Relaxed structures from a DFT study of Pb on Ga's site in Ga2O3 (C2/m)

They can include metastable forms and reference structures, such as a clean host or a free molecule. Learned potentials proposed many of the starting structures, and made any amorphous part.

A periodic cell (Ga31O48Pb, charge +1), relaxed in r2SCAN:
80
Lattice="7.5168 1.5199 -5.6385 -6.1282 7.5993 -0.0024 4.7396 7.5993 5.6432" pbc="T T T"
O 3.426 6.087 -5.309
Ga 5.244 3.071 -4.602
Ga 5.308 6.095 -4.608
O 7.154 3.229 -4.296
O 1.034 7.432 -4.295
Ga 2.145 5.984 -3.966
Pb 2.107 9.133 -3.952
O 4.897 7.633 -3.459
O 5.034 1.525 -3.444
O 4.902 4.591 -3.436
O 2.596 3.048 -2.233
O 2.577 6.091 -2.19
O 8.709 7.609 -2.191
O 2.57 12.157 -2.197
O 2.686 9.125 -2.019
Ga 5.424 4.566 -1.671
Ga -0.666 6.072 -1.674
Ga 5.394 7.604 -1.674
Ga -0.687 9.124 -1.653
Ga 5.391 10.636 -1.671
O 0.317 4.546 -1.375
O 6.419 6.092 -1.394
O 0.331 7.607 -1.405
O 6.406 9.12 -1.398
O 0.324 10.645 -1.414
O 6.413 12.148 -1.391
Ga 2.235 1.533 -1.126
Ga 2.222 4.553 -1.051
Ga 8.328 6.087 -1.047
Ga 8.317 9.119 -1.042
Ga 2.197 10.69 -0.951
Ga 2.204 7.558 -0.949
O 4.098 4.552 -0.352
O -2.01 6.076 -0.376
O -2.02 9.132 -0.369
O 4.098 7.583 -0.323
O 10.227 9.12 -0.33
O 4.094 10.656 -0.321
O 4.076 13.672 -0.35
O -3.996 7.598 0.206
O 2.039 3.035 0.339
O 8.143 7.606 0.343
O 2.035 6.062 0.369
O 2.03 9.125 0.392
O 8.139 10.627 0.352
O 2.022 12.175 0.367
Ga -2.143 7.601 1.005
Ga -2.214 10.635 1.044
Ga 3.86 15.177 1.04
Ga 3.922 6.065 1.064
Ga 3.914 9.118 1.07
Ga 3.921 12.16 1.069
O -0.31 4.625 1.385
O 5.817 6.063 1.38
O -0.275 7.624 1.36
O 5.812 9.1 1.378
O -0.31 10.63 1.362
O 5.827 12.128 1.38
Ga 6.804 7.583 1.635
Ga 0.741 3.16 1.67
Ga 0.715 6.118 1.685
Ga 0.708 9.14 1.697
Ga 6.804 10.608 1.653
Ga 0.679 12.149 1.657
O 3.546 4.546 2.215
O 3.542 7.588 2.212
O -2.619 9.092 2.183
O 3.561 10.636 2.224
O 3.537 13.669 2.216
O 1.18 12.131 3.416
O 1.216 15.199 3.38
O 1.184 9.115 3.457
Ga 4.025 7.593 3.976
Ga 4.04 10.628 3.996
Ga -2.096 12.16 3.99
O 5.049 9.103 4.276
O -1.081 13.682 4.266
Ga 0.852 13.659 4.511
Ga 0.802 10.635 4.592
O 2.689 10.649 5.287

A periodic cell (Ga31O48Pb, charge -1), relaxed in r2SCAN:
80
Lattice="7.5168 1.5199 -5.6385 -6.1282 7.5993 -0.0024 4.7396 7.5993 5.6432" pbc="T T T"
O 3.417 6.099 -5.293
Ga 5.237 3.091 -4.613
O 7.064 3.365 -4.556
Ga 5.308 6.088 -4.614
Ga 2.109 6.021 -3.961
Pb 2.017 9.133 -3.864
O 5.006 1.522 -3.463
O 4.939 7.609 -3.462
O 4.864 4.596 -3.423
O 2.615 3.032 -2.207
O 2.594 6.099 -2.182
O 8.676 7.612 -2.209
O 2.556 12.129 -2.23
O 3.002 9.12 -1.824
Ga 5.439 4.546 -1.677
Ga -0.641 6.076 -1.684
Ga 5.346 7.606 -1.666
Ga -0.675 9.117 -1.683
Ga 5.344 10.622 -1.65
Ga 5.416 13.697 -1.618
O 0.363 10.626 -1.455
O 0.335 4.547 -1.36
O 6.404 6.089 -1.405
O 0.377 7.614 -1.446
O 6.379 9.113 -1.389
O 6.378 12.148 -1.361
Ga 2.254 1.504 -1.09
Ga 8.306 6.062 -1.09
Ga 2.244 4.555 -1.045
Ga 8.294 9.117 -1.046
Ga 2.26 10.64 -0.959
Ga 2.277 7.602 -0.944
O 4.119 4.545 -0.35
O -1.973 6.056 -0.388
O 10.185 9.122 -0.362
O -1.973 9.158 -0.377
O 4.01 13.631 -0.401
O 4.154 7.514 -0.228
O 4.14 10.716 -0.225
O -3.944 7.604 0.155
O 2.06 3.049 0.347
O 8.135 7.596 0.325
O 2.015 12.15 0.346
O 2.047 6.072 0.372
O 8.125 10.63 0.363
O 2.024 9.121 0.466
Ga -2.191 7.597 1.003
Ga -2.205 10.644 1.043
Ga 3.85 15.152 1.026
Ga 3.938 6.068 1.103
Ga 3.903 9.123 1.126
Ga 3.931 12.163 1.088
O 5.674 14.885 1.165
O -0.296 7.619 1.333
O -0.308 4.631 1.385
O 5.837 6.057 1.379
O 5.812 9.101 1.372
O -0.302 10.652 1.354
O 5.831 12.111 1.455
Ga 0.696 3.113 1.634
Ga 6.804 7.584 1.628
Ga 0.703 6.12 1.663
Ga 0.662 9.136 1.708
Ga 6.81 10.6 1.687
Ga 0.706 12.154 1.66
O 3.562 4.552 2.229
O -2.548 9.117 2.183
O 3.477 13.644 2.228
O 3.531 7.588 2.254
O 3.539 10.648 2.271
O 1.255 15.208 3.343
O 1.138 12.158 3.426
O 1.119 9.126 3.468
Ga 4.035 7.605 4.018
Ga 4.038 10.632 4.045
O 5.08 9.114 4.178
O -1.065 13.693 4.205
Ga 0.865 13.702 4.539
Ga 0.762 10.666 4.595
O 2.616 10.702 5.238

A periodic cell (Ga31O48Pb, atomic moments summing to 0.9 μB), relaxed in r2SCAN:
80
Lattice="7.5168 1.5199 -5.6385 -6.1282 7.5993 -0.0024 4.7396 7.5993 5.6432" pbc="T T T"
O 3.422 6.089 -5.307
Ga 5.23 3.074 -4.606
Ga 5.307 6.089 -4.614
O 7.087 3.294 -4.368
O 0.965 7.339 -4.36
Ga 2.135 5.991 -3.964
Pb 2.058 9.116 -3.933
O 5.004 1.515 -3.456
O 4.927 7.618 -3.463
O 4.86 4.595 -3.434
O 2.599 3.036 -2.222
O 2.583 6.087 -2.184
O 8.694 7.606 -2.203
O 2.57 12.144 -2.211
O 2.8 9.117 -1.931
Ga 5.424 4.554 -1.683
Ga -0.658 6.068 -1.691
Ga 5.378 7.596 -1.676
Ga -0.684 9.118 -1.674
Ga 5.38 10.632 -1.667
O 0.323 4.543 -1.378
O 6.411 6.082 -1.402
O 0.345 7.604 -1.428
O 6.394 9.113 -1.396
O 0.334 10.636 -1.434
O 6.401 12.149 -1.379
Ga 2.244 1.515 -1.109
Ga 8.317 6.071 -1.072
Ga 2.228 4.548 -1.048
Ga 8.305 9.113 -1.047
Ga 2.217 10.667 -0.961
Ga 2.224 7.569 -0.948
O 4.106 4.548 -0.353
O -1.987 6.057 -0.387
O -1.994 9.147 -0.376
O 4.047 13.648 -0.376
O 4.12 7.558 -0.29
O 10.203 9.117 -0.348
O 4.113 10.669 -0.29
O -3.947 7.598 0.164
O 2.047 3.039 0.34
O 8.134 7.595 0.327
O 2.038 6.061 0.371
O 2.026 9.119 0.425
O 8.126 10.624 0.352
O 2.018 12.161 0.354
Ga -2.165 7.597 0.998
Ga -2.208 10.636 1.04
Ga 3.847 15.158 1.029
Ga 3.927 6.062 1.072
Ga 3.908 9.116 1.085
Ga 3.924 12.156 1.068
O -0.283 7.618 1.345
O -0.308 4.618 1.38
O 5.824 6.058 1.375
O 5.809 9.097 1.376
O -0.304 10.64 1.359
O 5.827 12.115 1.404
Ga 6.803 7.58 1.627
Ga 0.724 3.131 1.656
Ga 0.705 6.112 1.673
Ga 0.685 9.135 1.701
Ga 6.804 10.601 1.668
Ga 0.695 12.151 1.657
O 3.552 4.547 2.217
O 3.542 7.584 2.225
O -2.575 9.104 2.181
O 3.551 10.637 2.235
O 3.488 13.647 2.215
O 1.162 12.141 3.42
O 1.234 15.201 3.357
O 1.156 9.118 3.46
Ga 4.028 7.596 3.991
Ga 4.037 10.628 4.006
Ga -2.096 12.166 3.998
O 5.057 9.108 4.248
O -1.074 13.685 4.242
Ga 0.862 13.679 4.523
Ga 0.786 10.647 4.594
O 2.662 10.662 5.267

A periodic cell (Ga31O48Pb, charge +1), relaxed in r2SCAN:
80
Lattice="7.5168 1.5199 -5.6385 -6.1282 7.5993 -0.0024 4.7396 7.5993 5.6432" pbc="T T T"
O 3.424 6.083 -5.293
Ga 5.289 3.012 -4.608
Ga 5.32 5.988 -4.605
O 7.194 3.05 -4.27
O 1.06 7.575 -4.26
Ga 8.22 4.551 -3.978
Ga 2.089 6.073 -3.989
Ga 2.003 9.11 -3.972
O 4.933 1.501 -3.449
O 4.933 4.515 -3.434
O 4.902 7.431 -3.345
O 2.567 3.051 -2.219
O 2.542 6.085 -2.212
O 8.727 7.579 -2.174
O 2.579 9.109 -2.229
O 2.572 12.153 -2.211
Ga 5.438 4.535 -1.671
Ga -0.678 6.062 -1.7
Ga -0.69 9.123 -1.699
Ga 5.455 7.556 -1.578
Ga 5.453 10.678 -1.58
O 6.425 9.117 -1.473
O 0.299 4.547 -1.376
O 6.445 6.042 -1.355
O 0.315 10.624 -1.388
O 6.437 12.195 -1.36
O 0.272 7.597 -1.345
Ga 2.169 1.551 -1.084
Ga 2.211 4.567 -1.063
Ga 2.203 7.598 -1.055
Ga 8.339 9.116 -1.053
Ga 2.223 10.636 -1.062
Ga 8.342 6.058 -1.031
O 4.107 4.576 -0.363
O -2.04 5.991 -0.393
O -2.044 9.207 -0.393
O 4.095 7.607 -0.337
O 10.216 9.111 -0.348
O 4.1 10.639 -0.334
O 4.088 13.664 -0.345
O 2.033 3.042 0.344
O 2.062 6.068 0.33
O -4.2 7.6 0.316
O 8.151 7.601 0.345
O 2.063 9.131 0.322
O 8.144 10.63 0.339
O 2.034 12.146 0.349
Ga 3.937 6.107 1.04
Ga -2.202 10.727 1.027
Ga 3.905 15.183 1.029
Pb -2.18 7.597 1.106
Ga 3.934 9.127 1.052
Ga 3.91 12.153 1.053
O -0.289 4.567 1.388
O 5.836 6.096 1.387
O -0.108 7.601 1.413
O 5.842 9.116 1.353
O -0.293 10.633 1.378
O 5.818 12.157 1.379
Ga 0.699 12.169 1.65
Ga 0.811 6.021 1.689
Ga 6.851 7.606 1.679
Ga 0.811 9.181 1.681
Ga 6.824 10.646 1.658
O 3.544 4.603 2.2
O 3.535 7.613 2.2
O 3.537 10.634 2.208
O 3.53 13.674 2.197
O -2.617 9.281 2.291
O 1.174 12.15 3.421
O 1.204 9.133 3.458
O 1.185 15.203 3.453
Ga 4.016 7.604 3.971
Ga 4.024 10.641 3.975
Ga -2.116 12.169 3.971
O 5.019 9.121 4.246
O -1.114 13.684 4.254
Ga 0.818 10.646 4.598
Ga 0.781 13.652 4.554
O 2.701 10.621 5.293

A periodic cell (Ga31O48Pb, charge -1), relaxed in r2SCAN:
80
Lattice="7.5168 1.5199 -5.6385 -6.1282 7.5993 -0.0024 4.7396 7.5993 5.6432" pbc="T T T"
O 3.406 6.03 -5.317
Ga 5.317 2.987 -4.621
Ga 5.328 5.984 -4.605
O 7.221 3.047 -4.278
O 1.082 7.563 -4.285
Ga 8.253 4.546 -3.973
Ga 2.116 6.066 -3.988
Ga 2.042 9.101 -4.011
O 4.963 1.487 -3.461
O 4.953 4.447 -3.449
O 4.703 7.114 -3.224
O 2.537 3.037 -2.243
O 2.448 6.064 -2.199
O 8.739 7.57 -2.155
O 2.579 9.1 -2.245
O 2.474 12.171 -2.182
Ga 5.466 4.539 -1.694
Ga -0.703 6.058 -1.675
Ga -0.726 9.131 -1.68
Ga 5.419 7.522 -1.614
Ga 5.423 10.704 -1.626
O 6.395 9.113 -1.51
O 0.285 4.536 -1.381
O 0.264 7.605 -1.399
O 0.321 10.616 -1.378
O 6.447 6.046 -1.285
O 6.456 12.186 -1.345
Ga 2.191 1.52 -1.065
Ga 2.199 4.545 -1.073
Ga 2.176 7.594 -1.051
Ga 8.33 9.114 -1.069
Ga 2.229 10.631 -1.072
Ga 8.337 6.063 -1.013
O 4.125 4.583 -0.389
O -2.059 5.876 -0.433
O 10.236 9.096 -0.362
O -2.074 9.307 -0.441
O 4.101 13.652 -0.361
O 4.087 7.619 -0.335
O 4.108 10.651 -0.328
O -4.308 7.589 0.195
O 2.001 3.074 0.306
O 2.097 6.039 0.306
O 8.169 7.601 0.343
O 2.094 9.168 0.299
O 8.15 10.598 0.327
O 2.042 12.151 0.37
Ga 3.953 6.117 1.006
Ga 3.943 9.128 1.037
Ga -2.212 10.717 1.009
Ga 3.932 15.172 1.03
Ga 3.922 12.154 1.052
Pb -2.177 7.588 1.313
O 0.113 7.591 1.331
O 5.853 9.105 1.312
O -0.269 4.566 1.417
O 5.845 6.096 1.387
O -0.291 10.621 1.396
O 5.827 12.151 1.366
Ga 6.825 10.638 1.639
Ga 0.692 12.159 1.65
Ga 0.867 6.01 1.692
Ga 6.862 7.602 1.669
Ga 0.849 9.179 1.678
O 3.546 4.653 2.17
O 3.55 7.619 2.191
O 3.55 10.632 2.201
O 3.557 13.669 2.191
O -2.836 9.593 2.407
O 1.173 12.14 3.409
O 1.223 15.193 3.42
O 1.226 9.139 3.466
Ga -2.107 12.142 3.935
Ga 4.047 7.58 3.963
Ga 4.026 10.63 3.972
O 5.031 9.115 4.185
O -1.098 13.651 4.206
Ga 0.827 10.647 4.598
Ga 0.812 13.659 4.579
O 2.714 10.587 5.292

A periodic cell (Ga31O48Pb, atomic moments summing to 0.9 μB), relaxed in r2SCAN:
80
Lattice="7.5168 1.5199 -5.6385 -6.1282 7.5993 -0.0024 4.7396 7.5993 5.6432" pbc="T T T"
O 3.414 6.049 -5.306
Ga 5.298 2.998 -4.618
Ga 5.325 5.981 -4.615
O 7.204 3.048 -4.279
O 1.07 7.564 -4.279
Ga 8.235 4.545 -3.979
Ga 2.099 6.064 -3.992
Ga 2.016 9.104 -3.994
O 4.949 1.494 -3.457
O 4.941 4.483 -3.445
O 4.796 7.268 -3.283
O 2.55 3.039 -2.235
O 2.507 6.069 -2.21
O 8.732 7.57 -2.169
O 2.581 9.102 -2.241
O 2.534 12.159 -2.2
Ga 5.45 4.531 -1.685
Ga -0.697 6.058 -1.687
Ga -0.709 9.122 -1.688
Ga 5.437 7.531 -1.587
Ga 5.441 10.694 -1.595
O 6.408 9.112 -1.523
O 0.292 4.541 -1.382
O 0.274 7.595 -1.393
O 0.321 10.616 -1.389
O 6.448 6.036 -1.32
O 6.447 12.194 -1.349
Ga 2.187 1.529 -1.069
Ga 2.205 4.552 -1.073
Ga 2.192 7.591 -1.058
Ga 8.335 9.111 -1.065
Ga 2.228 10.63 -1.07
Ga 8.342 6.057 -1.026
O 4.116 4.577 -0.377
O -2.051 5.922 -0.415
O 10.226 9.102 -0.359
O -2.058 9.263 -0.422
O 4.094 13.657 -0.355
O 4.091 7.606 -0.333
O 4.104 10.642 -0.33
O 2.016 3.059 0.322
O 2.082 6.048 0.314
O -4.258 7.592 0.254
O 8.158 7.6 0.339
O 2.08 9.146 0.306
O 8.143 10.609 0.328
O 2.038 12.145 0.356
Ga 3.943 6.105 1.027
Ga 3.937 9.123 1.043
Ga -2.202 10.717 1.007
Ga 3.917 15.176 1.029
Ga 3.913 12.151 1.052
Pb -2.179 7.595 1.227
O 0.014 7.592 1.346
O 5.85 9.105 1.316
O -0.281 4.562 1.405
O 5.839 6.094 1.387
O -0.289 10.626 1.387
O 5.819 12.149 1.373
Ga 6.822 10.637 1.646
Ga 0.697 12.164 1.648
Ga 0.841 6.011 1.685
Ga 6.857 7.6 1.674
Ga 0.831 9.177 1.676
O 3.546 4.616 2.185
O 3.539 7.612 2.195
O 3.544 10.628 2.203
O 3.54 13.669 2.191
O -2.731 9.434 2.349
O 1.173 12.145 3.414
O 1.209 15.196 3.434
O 1.212 9.133 3.459
Ga 4.034 7.591 3.966
Ga 4.03 10.632 3.972
Ga -2.109 12.159 3.955
O 5.031 9.115 4.207
O -1.102 13.668 4.226
Ga 0.823 10.645 4.593
Ga 0.802 13.656 4.57
O 2.708 10.598 5.287

A periodic cell (Ga63O96Pb, charge +1), relaxed in r2SCAN:
160
Lattice="0 -12.1589 0 10.8679 0 5.6456 -2.7772 -6.0795 11.2817" pbc="T T T"
O -0.317 -10.619 1.376
O -0.294 -7.597 1.378
O -0.294 -4.563 1.378
O -0.318 -1.541 1.375
Ga 0.609 -12.16 1.684
Ga 0.702 -9.113 1.665
Ga 0.706 -6.079 1.665
Ga 0.702 -3.047 1.665
O 3.563 -7.574 2.215
O 3.562 -4.588 2.216
O 3.519 -10.479 2.299
O 3.519 -1.683 2.299
O 1.204 -12.162 3.421
O 1.178 -9.124 3.438
O 1.185 -6.082 3.437
O 1.178 -3.04 3.437
Ga 4.043 -7.59 3.987
Ga 4.044 -4.575 3.987
Ga 4.057 -10.605 4.072
Ga 4.057 -1.559 4.072
O 5.034 -12.161 4.183
O 5.056 -9.097 4.293
O 5.049 -6.082 4.276
O 5.055 -3.067 4.293
Ga 0.818 -13.681 4.593
Ga 6.952 -12.16 4.607
Ga 0.818 -10.643 4.592
Ga 6.959 -9.102 4.619
Ga 0.821 -7.603 4.592
Ga 6.957 -6.082 4.603
Ga 0.821 -4.562 4.592
Ga 6.957 -3.06 4.62
O 2.699 -13.677 5.315
O 8.829 -12.161 5.303
O 2.698 -10.643 5.316
O 8.831 -9.114 5.305
O 2.709 -7.605 5.29
O 8.835 -6.082 5.298
O 2.709 -4.557 5.289
O 8.83 -3.05 5.304
O 0.646 -12.161 5.99
O 6.759 -10.646 5.998
O 0.651 -9.124 5.991
O 6.78 -7.595 6.004
O 0.656 -6.081 5.993
O 6.78 -4.568 6.004
O 0.65 -3.038 5.991
O 6.759 -1.516 5.999
Ga 2.519 -12.16 6.712
Ga 8.645 -10.635 6.698
Ga 2.527 -9.119 6.696
Ga 8.666 -7.597 6.701
Ga 2.538 -6.08 6.675
Ga 8.666 -4.567 6.7
Ga 2.527 -3.041 6.696
Ga 8.643 -1.528 6.698
O -1.689 -13.675 7.01
O 4.44 -12.157 6.994
O -1.689 -10.639 7.01
O 4.437 -9.119 7.026
O -1.67 -7.593 7.027
O 4.438 -6.078 7.029
O -1.671 -4.564 7.026
O 4.437 -3.037 7.026
Ga -0.689 -15.189 7.29
Ga 5.435 -13.675 7.317
Ga -0.693 -12.157 7.297
Ga 5.435 -10.638 7.317
Ga -0.688 -9.125 7.289
Ga 5.442 -7.598 7.303
Ga -0.665 -6.078 7.309
Ga 5.442 -4.557 7.303
O 2.166 -7.595 7.842
O 2.165 -4.565 7.84
O 2.166 -13.683 7.86
O 8.303 -12.161 7.853
O 2.166 -10.638 7.859
O 8.289 -9.118 7.855
O 8.303 -6.082 7.856
O 8.289 -3.047 7.854
O -0.219 -15.185 9.066
O 5.925 -13.675 9.081
O -0.214 -12.16 9.07
O 5.924 -10.646 9.082
O -0.219 -9.134 9.066
O 5.905 -7.598 9.079
O -0.209 -6.08 9.097
O 5.907 -4.563 9.079
Ga 2.661 -13.68 9.624
Ga 8.771 -12.165 9.629
Ga 2.66 -10.646 9.624
Ga 8.789 -9.129 9.62
Ga 2.682 -7.616 9.59
Ga 8.791 -6.086 9.624
Ga 2.683 -4.548 9.588
Ga 8.789 -3.043 9.62
O 3.661 -15.194 9.916
O 9.784 -13.677 9.903
O 3.655 -12.162 9.908
O 9.784 -10.652 9.903
O 3.659 -9.13 9.917
O 9.783 -7.608 9.913
O 9.783 -4.563 9.913
O 3.629 -6.082 9.952
Ga -0.617 -16.688 10.197
Ga 5.577 -15.194 10.233
Ga -0.585 -13.67 10.227
Ga 5.563 -12.161 10.244
Ga -0.584 -10.65 10.226
Ga 5.575 -9.127 10.233
Ga -0.617 -7.632 10.197
Ga 5.567 -6.081 10.238
O 1.313 -16.631 10.887
O 7.459 -15.195 10.93
O 1.316 -13.665 10.926
O 7.442 -12.161 10.936
O 1.316 -10.655 10.926
O 7.459 -9.127 10.93
O 1.312 -7.688 10.888
O 7.456 -6.082 10.93
O -0.741 -15.199 11.632
O 5.388 -13.682 11.637
O -0.742 -12.16 11.629
O 5.388 -10.639 11.637
O -0.74 -9.121 11.632
O 5.42 -7.613 11.624
O -0.85 -6.081 11.608
O 5.42 -4.549 11.623
Ga 1.154 -15.114 12.316
Ga 7.272 -13.679 12.332
Ga 1.146 -12.16 12.325
Ga 7.272 -10.643 12.332
Ga 1.155 -9.207 12.317
Ga 7.301 -7.601 12.322
Ga 7.301 -4.561 12.322
Pb 1.174 -6.08 12.387
O 3.066 -15.206 12.673
O 3.055 -12.159 12.656
O 3.066 -9.112 12.674
O 3.245 -6.079 12.709
Ga 4.165 -16.658 12.979
Ga 4.062 -13.669 12.951
Ga 4.063 -10.648 12.95
Ga 4.165 -7.659 12.98
O 6.902 -15.205 13.482
O 6.908 -12.16 13.491
O 6.902 -9.116 13.482
O 6.903 -6.081 13.478
O 4.54 -13.678 14.722
O 4.539 -10.643 14.722
O 4.56 -16.705 14.756
O 4.559 -7.616 14.757
Ga 7.365 -15.194 15.258
Ga 7.382 -12.163 15.264
Ga 7.365 -9.131 15.258
Ga 7.362 -6.084 15.255
O 8.36 -16.718 15.539
O 8.379 -13.684 15.547
O 8.379 -10.64 15.547
O 8.36 -7.607 15.539

A periodic cell (Ga63O96Pb, charge -1), relaxed in r2SCAN:
160
Lattice="0 -12.1589 0 10.8679 0 5.6456 -2.7772 -6.0795 11.2817" pbc="T T T"
O -0.31 -10.607 1.396
O -0.284 -7.591 1.389
O -0.286 -4.558 1.388
O -0.311 -1.542 1.394
Ga 0.643 -12.154 1.645
Ga 0.732 -9.109 1.679
Ga 0.718 -6.073 1.666
Ga 0.73 -3.039 1.677
O 3.582 -7.521 2.195
O 3.585 -4.63 2.197
O 3.33 -10.187 2.431
O 3.335 -1.96 2.431
O 1.19 -12.158 3.416
O 1.176 -6.077 3.444
O 1.077 -9.095 3.472
O 1.078 -3.057 3.471
Ga 4.048 -7.597 3.96
Ga 4.052 -4.562 3.963
Ga 4.045 -10.564 4.054
Ga 4.046 -1.589 4.056
O 5.016 -12.156 4.166
O 5.083 -9.076 4.348
O 5.051 -6.08 4.279
O 5.08 -3.079 4.355
Ga 0.822 -13.675 4.593
Ga 6.955 -12.157 4.595
Ga 0.827 -10.64 4.59
Ga 6.973 -9.093 4.634
Ga 0.811 -7.587 4.61
Ga 6.952 -6.08 4.612
Ga 0.812 -4.567 4.609
Ga 6.97 -3.063 4.635
O 2.699 -13.67 5.335
O 8.848 -12.156 5.304
O 2.699 -10.639 5.336
O 8.846 -9.104 5.314
O 2.714 -7.605 5.279
O 8.836 -6.078 5.305
O 2.713 -4.547 5.279
O 8.844 -3.051 5.313
O 0.645 -12.156 5.994
O 6.776 -10.65 6.008
O 0.647 -9.115 6.011
O 6.794 -7.588 6.017
O 0.662 -6.076 5.998
O 6.795 -4.567 6.018
O 0.646 -3.035 6.01
O 6.776 -1.503 6.01
Ga 2.522 -12.156 6.714
Ga 8.665 -10.634 6.697
Ga 2.526 -9.115 6.701
Ga 8.685 -7.596 6.707
Ga 2.552 -6.076 6.681
Ga 8.684 -4.562 6.706
Ga 2.527 -3.035 6.7
Ga 8.664 -1.522 6.697
O -1.695 -13.663 7.005
O 4.448 -12.152 6.995
O -1.694 -10.638 7.005
O 4.442 -9.118 7.038
O -1.67 -7.583 7.013
O 4.453 -6.073 7.01
O -1.67 -4.56 7.011
O 4.441 -3.028 7.043
Ga -0.699 -15.18 7.296
Ga 5.444 -13.668 7.315
Ga -0.693 -12.15 7.301
Ga 5.444 -10.635 7.313
Ga -0.697 -9.119 7.297
Ga 5.443 -7.594 7.303
Ga -0.661 -6.07 7.316
Ga 5.444 -4.551 7.303
O 2.192 -7.592 7.841
O 2.191 -4.558 7.84
O 2.169 -13.675 7.868
O 8.31 -12.157 7.853
O 2.171 -10.635 7.868
O 8.297 -9.116 7.858
O 8.31 -6.078 7.854
O 8.296 -3.04 7.856
O -0.255 -15.17 9.062
O 5.938 -13.665 9.078
O -0.223 -12.152 9.071
O 5.937 -10.644 9.077
O -0.253 -9.136 9.062
O 5.925 -7.584 9.07
O -0.167 -6.074 9.073
O 5.927 -4.565 9.07
Ga 2.665 -13.679 9.632
Ga 8.773 -12.158 9.627
Ga 2.664 -10.631 9.633
Ga 8.813 -9.125 9.618
Ga 2.652 -7.617 9.624
Ga 8.773 -6.079 9.623
Ga 2.649 -4.533 9.622
Ga 8.811 -3.034 9.616
O 3.68 -15.187 9.906
O 9.782 -13.663 9.918
O 3.663 -12.155 9.895
O 9.786 -10.654 9.92
O 3.68 -9.123 9.906
O 9.769 -7.587 9.932
O 3.629 -6.074 9.902
O 9.769 -4.569 9.931
Ga -0.587 -16.703 10.23
Ga 5.588 -15.192 10.223
Ga -0.594 -13.668 10.231
Ga 5.561 -12.155 10.245
Ga -0.596 -10.638 10.232
Ga 5.589 -9.117 10.223
Ga -0.585 -7.605 10.23
Ga 5.544 -6.075 10.245
O 1.286 -16.506 10.849
O 7.479 -15.173 10.919
O 1.323 -13.641 10.923
O 7.443 -12.154 10.93
O 1.323 -10.666 10.924
O 7.48 -9.135 10.92
O 1.287 -7.8 10.851
O 7.448 -6.075 10.926
O -0.958 -6.075 11.496
O -0.774 -15.148 11.612
O 5.394 -13.673 11.632
O -0.753 -12.153 11.616
O 5.395 -10.637 11.632
O -0.772 -9.16 11.614
O 5.46 -7.646 11.598
O 5.459 -4.503 11.598
Ga 1.149 -15.123 12.32
Ga 7.272 -13.672 12.321
Ga 1.171 -12.153 12.296
Ga 7.274 -10.634 12.32
Ga 1.151 -9.185 12.323
Ga 7.31 -7.592 12.311
Ga 7.31 -4.554 12.31
O 3.091 -12.156 12.648
Pb 1.187 -6.075 12.604
O 3.088 -15.208 12.699
O 3.09 -9.102 12.699
O 3.467 -6.077 12.658
Ga 4.222 -16.651 12.988
Ga 4.076 -13.672 12.959
Ga 4.076 -10.638 12.959
Ga 4.225 -7.66 12.989
O 6.899 -15.196 13.473
O 6.897 -12.153 13.477
O 6.895 -9.112 13.472
O 6.906 -6.073 13.477
O 4.564 -13.668 14.732
O 4.56 -10.647 14.733
O 4.589 -16.684 14.783
O 4.587 -7.631 14.784
Ga 7.368 -9.125 15.25
Ga 7.37 -15.187 15.251
Ga 7.36 -12.156 15.252
Ga 7.394 -6.077 15.258
O 8.369 -16.699 15.499
O 8.362 -13.666 15.532
O 8.361 -10.645 15.531
O 8.37 -7.614 15.498
